Triclinic Zn2SnPbPBi2Sb from first principles

Zn2SnPbPBi2Sb was derived from Zn2Sn2PSb3 (C2) by replacing 66.7% of the Sb by Bi in an ordered pattern, then making a 1 + 1 superlattice of Sn and Pb (001) planes (on the ordered crystal's own axes).

The geometry is from PBEsol (VASP, 450 eV cutoff). Single-point runs followed with r2SCAN (VASP). Values from the machine-learned potential PET-OMat-S follow a separate relaxation.

Computing times, on virtual CPUs of a shared Intel Xeon server
Method | k-points | One run
PBEsol (VASP) | 6×6×6 | 2.6 min on 8 CPUs
r2SCAN (VASP) | 6×6×6 | 6.1 min on 12 CPUs
SCAN+rVV10 (VASP) | 6×6×6 | 8.9 min on 12 CPUs
HSE06 (VASP) | 4×4×3 | 20 min on 16 CPUs
PET-OMat-S | n/a | under 1 s on 1 CPU
One run is the wall time to compute the 8-atom cell from scratch, at fixed geometry with those k-points, plus any analysis of its bands, orbitals and charges, which differs between methods.

The formation energy's elemental references include orthorhombic P. The density of states is a broadened average over interpolated bands, and can be 20% or more from the value at the Fermi level itself.

Property | PBEsol | PET-OMat-S | r2SCAN
Formation energy (eV/atom) | 0.078 | 0.044 | n/a
Volume per atom (Å³) | 30.55 | 32.33 | n/a
Bulk modulus (GPa) | n/a | 38 | n/a
Density of states within 0.4 eV of E_F (states/eV per atom) | 0.18 | n/a | 0.13

It has no band gap in PBEsol.

At 0 K, PET-OMat-S finds no imaginary vibration in a supercell of 64 atoms. In PBEsol it is unstable against its elements.

The crystal is triclinic (P1). Its primitive cell in JSON:
{"lattice_angstrom": [[6.2274, -0.0125, -0.0102], [-0.0266, 6.2636, -0.0036], [3.025, 3.1227, 6.26]], "species": ["P", "Zn", "Zn", "Pb", "Sn", "Bi", "Bi", "Sb"], "fractional": [[0.497, 0.2091, 0.0052], [0.8263, 0.135, 0.7727], [0.1849, 0.8762, 0.227], [0.3772, 0.5835, 0.7556], [0.6132, 0.3309, 0.2443], [0.9837, 0.7632, 0.0049], [0.8036, 0.9761, 0.4983], [0.214, 0.4637, 0.4919]]}